Relaxed structures: CaAl2C2

Hydrostatic pressure was applied to CaAl2C2. The atoms and the lattice relaxed at each pressure.

CaAl2C2 (P-3m1), relaxed in optPBE-vdW (VASP):
{"group": "P-3m1", "cell": {"a": 3.479, "c": 6.283}, "sites": [["Al", "2d", "1/3", "2/3", 0.3638], ["C", "2d", "1/3", "2/3", 0.7115], ["Ca", "1a", 0, 0, 0]]}

CaAl2C2 (P-3m1), relaxed in LDA (Quantum ESPRESSO):
{"group": "P-3m1", "cell": {"a": 3.421, "c": 6.13}, "sites": [["Al", "2d", "1/3", "2/3", 0.3629], ["C", "2d", "1/3", "2/3", 0.713], ["Ca", "1a", 0, 0, 0]]}

CaAl2C2 (P-3m1), at 2 GPa, relaxed in r2SCAN (VASP):
{"group": "P-3m1", "cell": {"a": 3.445, "c": 6.22}, "sites": [["Al", "2d", "1/3", "2/3", 0.3653], ["C", "2d", "1/3", "2/3", 0.7109], ["Ca", "1a", 0, 0, 0]]}

CaAl2C2 (P-3m1), at 2 GPa, relaxed in PBEsol (GPAW):
{"group": "P-3m1", "cell": {"a": 3.444, "c": 6.176}, "sites": [["Al", "2d", "1/3", "2/3", 0.3631], ["C", "2d", "1/3", "2/3", 0.714], ["Ca", "1a", 0, 0, 0]]}

CaAl2C2 (P-3m1), at 2 GPa, relaxed in optPBE-vdW (VASP):
{"group": "P-3m1", "cell": {"a": 3.463, "c": 6.243}, "sites": [["Al", "2d", "1/3", "2/3", 0.3636], ["C", "2d", "1/3", "2/3", 0.7123], ["Ca", "1a", 0, 0, 0]]}

CaAl2C2 (P-3m1), at 2 GPa, relaxed in LDA (Quantum ESPRESSO):
{"group": "P-3m1", "cell": {"a": 3.406, "c": 6.094}, "sites": [["Al", "2d", "1/3", "2/3", 0.3627], ["C", "2d", "1/3", "2/3", 0.7138], ["Ca", "1a", 0, 0, 0]]}

CaAl2C2 (P-3m1), at 4 GPa, relaxed in r2SCAN (VASP):
{"group": "P-3m1", "cell": {"a": 3.431, "c": 6.186}, "sites": [["Al", "2d", "1/3", "2/3", 0.365], ["C", "2d", "1/3", "2/3", 0.7116], ["Ca", "1a", 0, 0, 0]]}

CaAl2C2 (P-3m1), at 4 GPa, relaxed in PBEsol (GPAW):
{"group": "P-3m1", "cell": {"a": 3.43, "c": 6.141}, "sites": [["Al", "2d", "1/3", "2/3", 0.3628], ["C", "2d", "1/3", "2/3", 0.7148], ["Ca", "1a", 0, 0, 0]]}

CaAl2C2 (P-3m1), at 4 GPa, relaxed in optPBE-vdW (VASP):
{"group": "P-3m1", "cell": {"a": 3.448, "c": 6.206}, "sites": [["Al", "2d", "1/3", "2/3", 0.3633], ["C", "2d", "1/3", "2/3", 0.713], ["Ca", "1a", 0, 0, 0]]}

CaAl2C2 (P-3m1), at 4 GPa, relaxed in LDA (Quantum ESPRESSO):
{"group": "P-3m1", "cell": {"a": 3.393, "c": 6.061}, "sites": [["Al", "2d", "1/3", "2/3", 0.3624], ["C", "2d", "1/3", "2/3", 0.7144], ["Ca", "1a", 0, 0, 0]]}

CaAl2C2 (P-3m1), at 8 GPa, relaxed in r2SCAN (VASP):
{"group": "P-3m1", "cell": {"a": 3.404, "c": 6.123}, "sites": [["Al", "2d", "1/3", "2/3", 0.3645], ["C", "2d", "1/3", "2/3", 0.7129], ["Ca", "1a", 0, 0, 0]]}

CaAl2C2 (P-3m1), at 8 GPa, relaxed in PBEsol (GPAW):
{"group": "P-3m1", "cell": {"a": 3.403, "c": 6.076}, "sites": [["Al", "2d", "1/3", "2/3", 0.3624], ["C", "2d", "1/3", "2/3", 0.7162], ["Ca", "1a", 0, 0, 0]]}

CaAl2C2 (P-3m1), at 8 GPa, relaxed in optPBE-vdW (VASP):
{"group": "P-3m1", "cell": {"a": 3.42, "c": 6.139}, "sites": [["Al", "2d", "1/3", "2/3", 0.3629], ["C", "2d", "1/3", "2/3", 0.7143], ["Ca", "1a", 0, 0, 0]]}

CaAl2C2 (P-3m1), at 8 GPa, relaxed in LDA (Quantum ESPRESSO):
{"group": "P-3m1", "cell": {"a": 3.368, "c": 6.0}, "sites": [["Al", "2d", "1/3", "2/3", 0.362], ["C", "2d", "1/3", "2/3", 0.7157], ["Ca", "1a", 0, 0, 0]]}
